Relaxed structures: Nb2Mo2S7Se

One point defect at a time was put into Nb2Mo2S7Se: S vacancy (site 1 of 7); S vacancy (site 6 of 7). The perfect cell has 24 atoms. Its lattice was held, and the atoms relaxed.

Nb2Mo2S7Se (Pm), relaxed in r2SCAN+D3(BJ):
{"group": "Pm", "cell": {"a": 5.677, "b": 3.277, "c": 12.263, "beta": 90.28}, "sites": [["Mo", "1b", 0.1628, 0.5, 0.7517], ["Mo", "1b", 0.8336, 0.5, 0.2456], ["Nb", "1a", 0.3334, 0, 0.2449], ["Nb", "1a", 0.6703, 0, 0.7519], ["S", "1a", 0.3264, 0, 0.6282], ["S", "1a", 0.3285, 0, 0.8757], ["S", "1a", 0.6721, 0, 0.1209], ["S", "1a", 0.673, 0, 0.3698], ["S", "1b", 0.161, 0.5, 0.1216], ["S", "1b", 0.8355, 0.5, 0.6254], ["S", "1b", 0.8389, 0.5, 0.8785], ["Se", "1b", 0.1645, 0.5, 0.3857]]}

Nb2Mo2S7Se (Pm), relaxed in rVV10:
{"group": "Pm", "cell": {"a": 5.753, "b": 3.321, "c": 12.357, "beta": 90.34}, "sites": [["Mo", "1b", 0.1631, 0.5, 0.7517], ["Mo", "1b", 0.8329, 0.5, 0.2455], ["Nb", "1a", 0.3347, 0, 0.2446], ["Nb", "1a", 0.6695, 0, 0.7519], ["S", "1a", 0.3262, 0, 0.6272], ["S", "1a", 0.3288, 0, 0.8767], ["S", "1a", 0.6719, 0, 0.1197], ["S", "1a", 0.6732, 0, 0.3709], ["S", "1b", 0.161, 0.5, 0.1208], ["S", "1b", 0.8347, 0.5, 0.6246], ["S", "1b", 0.8387, 0.5, 0.8792], ["Se", "1b", 0.1652, 0.5, 0.3872]]}

Nb2Mo2S7Se (Pm), relaxed in r2SCAN+D3(BJ)-ATM:
{"group": "Pm", "cell": {"a": 5.687, "b": 3.282, "c": 12.374, "beta": 90.27}, "sites": [["Mo", "1a", 0.1627, 0, 0.7518], ["Mo", "1a", 0.8337, 0, 0.2455], ["Nb", "1b", 0.3336, 0.5, 0.2448], ["Nb", "1b", 0.6701, 0.5, 0.752], ["S", "1a", 0.1612, 0, 0.1227], ["S", "1a", 0.8355, 0, 0.6267], ["S", "1a", 0.8387, 0, 0.8774], ["S", "1b", 0.3263, 0.5, 0.6294], ["S", "1b", 0.3283, 0.5, 0.8747], ["S", "1b", 0.6724, 0.5, 0.1219], ["S", "1b", 0.6731, 0.5, 0.3686], ["Se", "1a", 0.1644, 0, 0.3844]]}

A neutral S vacancy (site 1 of 7) in Nb2Mo2S7Se (Pm), 24-atom cell, relaxed in r2SCAN+D3(BJ):
23
Lattice="0 -6.5549 0 -5.6771 3.2775 0.0131 0.0312 3.2775 -12.263" pbc="T T T"
S -1.88 -0.008 -10.775
S -4.787 1.639 -10.77
S -1.88 3.285 -10.775
S -4.781 4.916 -10.759
Mo -0.975 1.639 -9.251
Mo -0.961 -1.639 -9.24
Nb -3.808 0.009 -9.249
Nb -3.808 3.269 -9.249
S -1.885 -3.277 -7.722
S -1.885 0 -7.722
Se -4.778 -1.639 -7.526
Se -4.767 1.639 -7.512
S -0.857 -1.639 -4.584
S -3.765 -0.001 -4.555
S -3.765 3.279 -4.555
Nb -1.864 -3.223 -3.02
Mo -4.608 -1.639 -3.024
Nb -1.864 -0.055 -3.02
Mo -4.672 1.639 -2.999
S -0.859 -4.916 -1.695
S -3.738 -3.248 -1.473
S -3.738 -0.03 -1.473
S -0.899 -1.639 -1.449

A neutral S vacancy (site 1 of 7) in Nb2Mo2S7Se (Pm), 24-atom cell, relaxed in rVV10:
23
Lattice="0 -6.6428 0 -5.7533 3.3214 0.0165 0.0388 3.3214 -12.3571" pbc="T T T"
S -1.901 -0.006 -10.872
S -4.846 1.661 -10.855
S -1.901 3.327 -10.872
S -4.84 4.982 -10.852
Mo -0.977 -1.661 -9.311
Nb -3.848 0.003 -9.321
Mo -0.982 1.661 -9.321
Nb -3.848 3.319 -9.321
S -1.906 -3.323 -7.767
S -1.906 0.002 -7.767
Se -4.833 -1.661 -7.558
Se -4.824 1.661 -7.552
S -0.87 -1.661 -4.628
S -3.814 -0.002 -4.599
S -3.814 3.323 -4.599
Mo -4.69 -1.661 -3.054
Nb -1.874 -3.286 -3.048
Nb -1.874 -0.036 -3.048
Mo -4.737 1.661 -3.023
S -0.869 -4.982 -1.652
S -3.787 -3.293 -1.485
S -0.911 -1.661 -1.464
S -3.787 -0.029 -1.485

A neutral S vacancy (site 1 of 7) in Nb2Mo2S7Se (Pm), 24-atom cell, relaxed in r2SCAN+D3(BJ)-ATM:
23
Lattice="0 -6.5637 0 -5.6867 3.2819 0.0126 0.03 3.2819 -12.3739" pbc="T T T"
S -1.883 -0.009 -10.861
S -4.794 1.641 -10.858
S -1.883 3.291 -10.861
S -4.789 4.923 -10.842
Mo -0.961 -1.641 -9.327
Nb -3.814 0.012 -9.335
Mo -0.98 1.641 -9.337
Nb -3.814 3.27 -9.335
S -1.888 -3.28 -7.81
S -1.888 -0.002 -7.81
Se -4.786 -1.641 -7.614
Se -4.775 1.641 -7.596
S -0.859 -1.641 -4.607
S -3.774 -0.002 -4.579
S -3.774 3.284 -4.579
Nb -1.87 -3.225 -3.043
Mo -4.615 -1.641 -3.045
Nb -1.87 -0.057 -3.043
Mo -4.681 1.641 -3.022
S -0.862 -4.923 -1.728
S -3.745 -3.253 -1.495
S -0.901 -1.641 -1.472
S -3.745 -0.029 -1.495

A neutral S vacancy (site 6 of 7) in Nb2Mo2S7Se (Pm), 24-atom cell, relaxed in r2SCAN+D3(BJ):
23
Lattice="0 -6.5549 0 -5.6771 3.2775 0.0131 0.0312 3.2775 -12.263" pbc="T T T"
S -1.793 0 -10.788
S -4.697 1.64 -10.767
S -1.796 3.277 -10.781
S -4.697 4.915 -10.767
Mo -0.884 -1.639 -9.253
Nb -3.717 0 -9.264
Mo -0.884 1.639 -9.253
Nb -3.72 3.277 -9.254
S -1.799 -3.277 -7.727
S -1.8 0 -7.732
Se -4.683 -1.634 -7.53
Se -4.683 1.634 -7.53
S -0.943 -1.606 -4.634
S -0.943 1.606 -4.634
S -3.886 3.277 -4.597
S -3.847 0 -4.267
Nb -1.938 -3.277 -3.078
Mo -4.82 -1.709 -3.049
Nb -1.836 0 -3.049
Mo -4.82 1.709 -3.049
S -0.953 -4.894 -1.492
S -3.848 -3.277 -1.514
S -0.953 -1.661 -1.492

A neutral S vacancy (site 6 of 7) in Nb2Mo2S7Se (Pm), 24-atom cell, relaxed in rVV10:
23
Lattice="0 -6.6428 0 -5.7533 3.3214 0.0165 0.0388 3.3214 -12.3571" pbc="T T T"
S -1.813 0 -10.889
S -4.756 1.662 -10.86
S -1.817 3.321 -10.883
S -4.756 4.981 -10.86
Mo -0.895 -1.661 -9.329
Nb -3.758 0 -9.341
Mo -0.895 1.661 -9.329
Nb -3.761 3.321 -9.332
S -1.819 -3.321 -7.777
S -1.819 0 -7.782
Se -4.738 -1.655 -7.57
Se -4.738 1.655 -7.57
S -0.956 -1.63 -4.667
S -0.956 1.63 -4.667
S -3.933 3.321 -4.627
S -3.897 0 -4.333
Nb -1.96 -3.321 -3.094
Mo -4.876 -1.723 -3.06
Nb -1.871 0 -3.065
Mo -4.876 1.723 -3.06
S -0.965 -4.961 -1.489
S -3.896 -3.321 -1.506
S -0.965 -1.681 -1.489

A neutral S vacancy (site 6 of 7) in Nb2Mo2S7Se (Pm), 24-atom cell, relaxed in r2SCAN+D3(BJ)-ATM:
23
Lattice="0 -6.5637 0 -5.6867 3.2819 0.0126 0.03 3.2819 -12.3739" pbc="T T T"
S -1.792 0 -10.871
S -4.702 1.642 -10.85
S -1.796 3.282 -10.865
S -4.702 4.921 -10.85
Mo -0.883 -1.641 -9.337
Nb -3.72 0 -9.348
Mo -0.883 1.641 -9.337
Nb -3.722 3.282 -9.338
S -1.798 -3.282 -7.811
S -1.799 0 -7.817
Se -4.688 -1.636 -7.614
Se -4.688 1.636 -7.614
S -0.951 -1.609 -4.667
S -0.951 1.609 -4.667
S -3.898 3.282 -4.631
S -3.858 0 -4.274
Nb -1.949 -3.282 -3.108
Mo -4.836 -1.716 -3.081
Nb -1.838 0 -3.078
Mo -4.836 1.716 -3.081
S -0.959 -4.9 -1.52
S -3.86 -3.282 -1.543
S -0.959 -1.664 -1.52
